Ag4HF3 (Pm-3m)

Ag4HF3 was modelled from Li4HF3 (Pm-3m) by replacing Li by Ag.

The geometry is from r2SCAN (our DFT code, 500 eV cutoff) under symmetry constraints. Single-point runs followed with SCAN (GPAW). Values from PBEsol (our DFT code) and the machine-learned potential PET-MAD-S 1.6+D3(BJ) follow a separate relaxation.

Computing times, on virtual CPUs of a shared AMD EPYC server
Method | k-points | One run
r2SCAN (our DFT code) | 6×6×6 | 19 s on 1 CPU
PBEsol (our DFT code) | 6×6×6 | 15 s on 1 CPU
SCAN (GPAW) | 6×6×6 | not given
MN15-L (VASP) | 6×6×6 | not given
PET-MAD-S 1.6+D3(BJ) | n/a | under 1 s on 1 CPU
One run is the wall time to compute the 8-atom cell from scratch, at fixed geometry with those k-points, plus any analysis of its bands, orbitals and charges, which differs between methods.

A machine-learned potential finds that this structure, once disturbed, distorts and gains at least 174 meV per atom.

The crystal is cubic, Pm-3m (No. 221), with a = 4.842 Å. Its sites are H 1b (1/2, 1/2, 1/2); Ag 1a (0, 0, 0), 3c (0, 1/2, 1/2); F 3d (0, 0, 1/2).

Property | r2SCAN | PBEsol | PET-MAD-S 1.6+D3(BJ) | SCAN
Band gap (eV) | 1.13 | 0.63 | n/a | 1.03
Formation energy (eV/atom) | −0.723 | −0.495 | −0.705 | n/a
Volume per atom (Å³) | 14.19 | 13.83 | 14.00 | n/a
Harmonic-mean electron mass (m_e) | 0.458 | 0.385 | n/a | n/a
Harmonic-mean hole mass (m_e) | 0.65 | 0.47 | n/a | n/a
Highest TO phonon at Γ (cm⁻¹) | 297 | 274 | 272 | n/a

In r2SCAN the gap is direct; the valence edge is mainly Ag d and F p.

At 0 K, r2SCAN finds it unstable, with imaginary vibration at the zone centre (down to 215i cm⁻¹).